Computed properties of TaNb2Mo13 (P4/mmm)

TaNb2Mo13 was modelled from Nb3Mo13 (Pm-3m) by replacing 33.3% of the Nb by Ta in an ordered pattern.

How was it computed?
Structure relaxed by r2SCAN in our DFT code. Relaxed separately: the hybrid HSE06 (our DFT code) and PBEsol (our DFT code).

Computing times, on virtual CPUs of a shared Intel Xeon server
Method | k-points | One run
r2SCAN (our DFT code) | 5×5×5 | 2.8 min on 1 CPU
PBEsol (our DFT code) | 5×5×5 | 83 s on 1 CPU
OFR2 (VASP) | 5×5×5 | not given
r2SCAN+D3(BJ)-ATM (our DFT code) | 5×5×5 | 2 min on 1 CPU
HSE06 (our DFT code) | 5×5×5 | 1.9 min on 8 CPUs
HISS (our DFT code) | 5×5×5 | 1.8 min on 8 CPUs
One run is the wall time to compute the 16-atom cell from scratch, at fixed geometry with those k-points, plus any analysis of its bands, orbitals and charges, which differs between methods.

HSE06 tends to make a metal's bands too wide and its moments too large, so a GGA is often nearer to measurement. The density of states is a broadened average over interpolated bands, and can be 20% or more from the value at the Fermi level itself.

Where are the atoms?
The crystal is tetragonal, P4/mmm (No. 123), with a = 6.349 Å, c = 6.348 Å. Its sites are Ta 1c (1/2, 1/2, 0); Nb 2e (0, 1/2, 1/2); Mo 1a (0, 0, 0), 1d (1/2, 1/2, 1/2), 1b (0, 0, 1/2), 2f (0, 1/2, 0), 8r (0.248, 0.248, 0.249).

What is known of its stability?
At 0 K, PBEsol finds no imaginary vibration at the zone centre.

What does the calculation predict?
Property | Method and value
Formation energy (eV/atom) | r2SCAN gives −0.083, HSE06 gives −0.087, PBEsol gives −0.082
Volume per atom (Å³) | r2SCAN gives 15.99, HSE06 gives 15.76, PBEsol gives 15.67
Bulk modulus (GPa) | r2SCAN gives 257, PBEsol gives 265
Density of states within 0.4 eV of E_F (states/eV per atom) | r2SCAN gives 0.45, HSE06 gives 0.36, PBEsol gives 0.49
Shear modulus (GPa) | r2SCAN gives 120, PBEsol gives 124
Debye temperature from elasticity (K) | r2SCAN gives 446, PBEsol gives 453

It has no band gap in r2SCAN, and the states at the Fermi level are mainly Mo d. It has none in HSE06 or HISS either. With 7×7×7 k-points in place of 5×5×5, r2SCAN gives a density of states within 0.4 eV of E_F of 0.49 states/eV per atom.